Orthorhombic MgCd3SeTe3 from first principles

The starting structure is that of CdTe (F-43m), with 1/4 of the Te replaced by Se and 1/4 of the Cd replaced by Mg in one ordered arrangement.

Structure relaxed by HSE06 in the program VASP. Relaxed separately: r2SCAN (VASP) and the machine-learned potential PET-MAD-S 1.6.

Computing times, on virtual CPUs of a shared Intel Xeon server
Method | k-points | One run
HSE06 (VASP) | 4×2×2 | not given
r2SCAN (VASP) | 9×5×5 | not given
TASK (GPAW) | 9×5×5 | 4 min on 4 CPUs
LAK (VASP) | 9×5×5 | not given
r2SCANh (VASP) | 5×3×3 | not given
PET-MAD-S 1.6 | n/a | under 1 s on 1 CPU
One run is the wall time to compute the 8-atom cell from scratch, at fixed geometry with those k-points, plus any analysis of its bands, orbitals and charges, which differs between methods. Semilocal runs correct the energies, forces and stresses of HSE06 (VASP) for a coarse k-mesh, and a single run's time leaves them out.

Spin-orbit coupling is left out of the properties listed below, though the crystal holds Te. The HSE06 k-mesh is coarse, which can put its gap about 0.05 eV off.

Band gap (eV): HSE06 gives 1.56, r2SCAN gives 1.18
Formation energy (eV/atom): HSE06 gives −0.730, r2SCAN gives −0.723, PET-MAD-S 1.6 gives −0.748
Volume per atom (Å³): HSE06 gives 33.22, r2SCAN gives 33.18, PET-MAD-S 1.6 gives 33.18
Bulk modulus (GPa): PET-MAD-S 1.6 gives 39
Harmonic-mean electron mass (m_e): HSE06 gives 0.124, r2SCAN gives 0.116
Harmonic-mean hole mass (m_e): HSE06 gives 0.31, r2SCAN gives 0.28

In HSE06 the gap is direct; the valence edge is mainly Te p; the conduction edge is mainly Cd s and Te s. PBEsol+D3 in the program GPAW disagrees on the band gap, giving 0.61 eV. PBEsol in the program VASP disagrees on the band gap, giving 0.65 eV.

At 0 K, PET-MAD-S 1.6 finds no imaginary vibration in a supercell of 64 atoms.

data_MgCd3SeTe3
_symmetry_space_group_name_H-M 'Amm2'
_symmetry_Int_Tables_number 38
_cell_length_a 4.552
_cell_length_b 9.093
_cell_length_c 12.842
_cell_angle_alpha 90
_cell_angle_beta 90
_cell_angle_gamma 90
loop_
_atom_site_label
_atom_site_fract_x
_atom_site_fract_y
_atom_site_fract_z
Mg1 0 0 0.0005
Se1 0.5 0 0.6239
Cd1 0 0 0.5082
Cd2 0.5 0.2594 0.2457
Te1 0 0.2518 0.3765
Te2 0.5 0 0.1229

Mg has 4 Te at 2.76 to 2.77 Å.